Relaxed structures: Sr2RuZnO6

In Sr2RuZnO6, one Zn atom in 4 was replaced by Al or Hg. All runs used one cell of 40 atoms, in which the atoms and the lattice relaxed.

Sr2RuZnO6 (C2/m), spin-polarized, relaxed in r2SCAN+D3(BJ):
{"group": "C2/m", "cell": {"a": 9.597, "b": 5.534, "c": 5.604, "beta": 125.57}, "sites": [["O", "4i", 0.2412, 0.5, 0.7946], ["O", "8j", 0.0282, 0.2575, 0.2884], ["Ru", "2d", 0, 0.5, 0.5], ["Sr", "4i", 0.2497, 0.5, 0.2519], ["Zn", "2a", 0, 0, 0]]}

Al substituting for Zn in Sr2RuZnO6 (C2/m), 1 in 4, spin-polarized, relaxed in r2SCAN:
{"group": "C2/m", "cell": {"a": 11.142, "b": 11.051, "c": 9.584, "beta": 125.41}, "sites": [["Al", "2a", 0, 0, 0], ["O", "4i", 0.1004, 0, 0.2406], ["O", "4i", 0.1083, 0.5, 0.2643], ["O", "8j", 0.1073, 0.2525, 0.7592], ["O", "8j", 0.1339, 0.1243, 0.0197], ["O", "8j", 0.1378, 0.121, 0.5161], ["O", "8j", 0.1427, 0.3718, 0.0258], ["O", "8j", 0.145, 0.3785, 0.5307], ["Ru", "4e", 0.25, 0.25, 0], ["Ru", "4i", 0.2486, 0, 0.495], ["Sr", "4i", 0.1236, 0, 0.7479], ["Sr", "4i", 0.1285, 0.5, 0.7533], ["Sr", "8j", 0.1253, 0.2504, 0.2493], ["Zn", "2b", 0, 0.5, 0], ["Zn", "4h", 0, 0.2507, 0.5]]}

Al substituting for Zn in Sr2RuZnO6 (C2/m), 1 in 4, spin-polarized, relaxed in PBEsol:
{"group": "C2/m", "cell": {"a": 11.117, "b": 10.989, "c": 9.54, "beta": 125.42}, "sites": [["Al", "2a", 0, 0, 0], ["O", "4i", 0.0974, 0, 0.2411], ["O", "4i", 0.1039, 0.5, 0.2644], ["O", "8j", 0.1031, 0.2537, 0.7591], ["O", "8j", 0.1355, 0.1245, 0.0229], ["O", "8j", 0.14, 0.1212, 0.5204], ["O", "8j", 0.146, 0.3723, 0.0317], ["O", "8j", 0.1478, 0.3781, 0.5358], ["Ru", "4e", 0.25, 0.25, 0], ["Ru", "4i", 0.2486, 0, 0.4948], ["Sr", "4i", 0.1231, 0, 0.7466], ["Sr", "4i", 0.1296, 0.5, 0.7539], ["Sr", "8j", 0.126, 0.2507, 0.2497], ["Zn", "2b", 0, 0.5, 0], ["Zn", "4h", 0, 0.251, 0.5]]}

Al substituting for Zn in Sr2RuZnO6 (C2/m), 1 in 4, spin-polarized, relaxed in r2SCAN+D3(BJ):
{"group": "C2/m", "cell": {"a": 11.109, "b": 11.013, "c": 9.553, "beta": 125.42}, "sites": [["Al", "2a", 0, 0, 0], ["O", "4i", 0.1004, 0, 0.2407], ["O", "4i", 0.1079, 0.5, 0.2638], ["O", "8j", 0.107, 0.2526, 0.7589], ["O", "8j", 0.1337, 0.1242, 0.0197], ["O", "8j", 0.1378, 0.1211, 0.5164], ["O", "8j", 0.1427, 0.372, 0.0261], ["O", "8j", 0.1449, 0.3783, 0.5307], ["Ru", "4e", 0.25, 0.25, 0], ["Ru", "4i", 0.2486, 0, 0.495], ["Sr", "4i", 0.1236, 0, 0.7477], ["Sr", "4i", 0.1283, 0.5, 0.7532], ["Sr", "8j", 0.1253, 0.2505, 0.2493], ["Zn", "2b", 0, 0.5, 0], ["Zn", "4h", 0, 0.2507, 0.5]]}

Hg substituting for Zn in Sr2RuZnO6 (C2/m), 1 in 4, spin-polarized, relaxed in r2SCAN:
{"group": "C2/m", "cell": {"a": 11.392, "b": 11.193, "c": 9.686, "beta": 125.31}, "sites": [["Hg", "2a", 0, 0, 0], ["O", "4i", 0.0933, 0, 0.2766], ["O", "4i", 0.1072, 0.5, 0.2569], ["O", "8j", 0.0973, 0.2345, 0.7633], ["O", "8j", 0.1409, 0.37, 0.0214], ["O", "8j", 0.1412, 0.3807, 0.5261], ["O", "8j", 0.1522, 0.1236, 0.538], ["O", "8j", 0.1691, 0.1317, 0.0645], ["Ru", "4e", 0.25, 0.25, 0], ["Ru", "4i", 0.2479, 0.5, 0.498], ["Sr", "4i", 0.1126, 0.5, 0.7403], ["Sr", "4i", 0.1382, 0, 0.7507], ["Sr", "8j", 0.1301, 0.2534, 0.2567], ["Zn", "2b", 0, 0.5, 0], ["Zn", "4h", 0, 0.2442, 0.5]]}

Hg substituting for Zn in Sr2RuZnO6 (C2/m), 1 in 4, spin-polarized, relaxed in PBEsol:
{"group": "C2/m", "cell": {"a": 11.343, "b": 11.11, "c": 9.642, "beta": 125.02}, "sites": [["Hg", "2a", 0, 0, 0], ["O", "4i", 0.094, 0, 0.2781], ["O", "4i", 0.1033, 0.5, 0.2557], ["O", "8j", 0.0945, 0.2331, 0.7642], ["O", "8j", 0.1421, 0.3797, 0.5272], ["O", "8j", 0.1426, 0.3696, 0.0254], ["O", "8j", 0.1539, 0.1235, 0.5423], ["O", "8j", 0.1731, 0.1309, 0.0688], ["Ru", "4e", 0.25, 0.25, 0], ["Ru", "4i", 0.248, 0.5, 0.4962], ["Sr", "4i", 0.1121, 0.5, 0.7374], ["Sr", "4i", 0.1386, 0, 0.753], ["Sr", "8j", 0.1314, 0.2529, 0.2572], ["Zn", "2b", 0, 0.5, 0], ["Zn", "4h", 0, 0.2446, 0.5]]}

Hg substituting for Zn in Sr2RuZnO6 (C2/m), 1 in 4, spin-polarized, relaxed in r2SCAN+D3(BJ):
{"group": "C2/m", "cell": {"a": 11.359, "b": 11.15, "c": 9.651, "beta": 125.32}, "sites": [["Hg", "2a", 0, 0, 0], ["O", "4i", 0.0922, 0, 0.2753], ["O", "4i", 0.1075, 0.5, 0.2572], ["O", "8j", 0.0971, 0.2343, 0.763], ["O", "8j", 0.1404, 0.3702, 0.0212], ["O", "8j", 0.1413, 0.3805, 0.5268], ["O", "8j", 0.1519, 0.1238, 0.5374], ["O", "8j", 0.1693, 0.1315, 0.0649], ["Ru", "4e", 0.25, 0.25, 0], ["Ru", "4i", 0.2483, 0.5, 0.4987], ["Sr", "4i", 0.1122, 0.5, 0.7403], ["Sr", "4i", 0.1385, 0, 0.7507], ["Sr", "8j", 0.1299, 0.2536, 0.2566], ["Zn", "2b", 0, 0.5, 0], ["Zn", "4h", 0, 0.2446, 0.5]]}
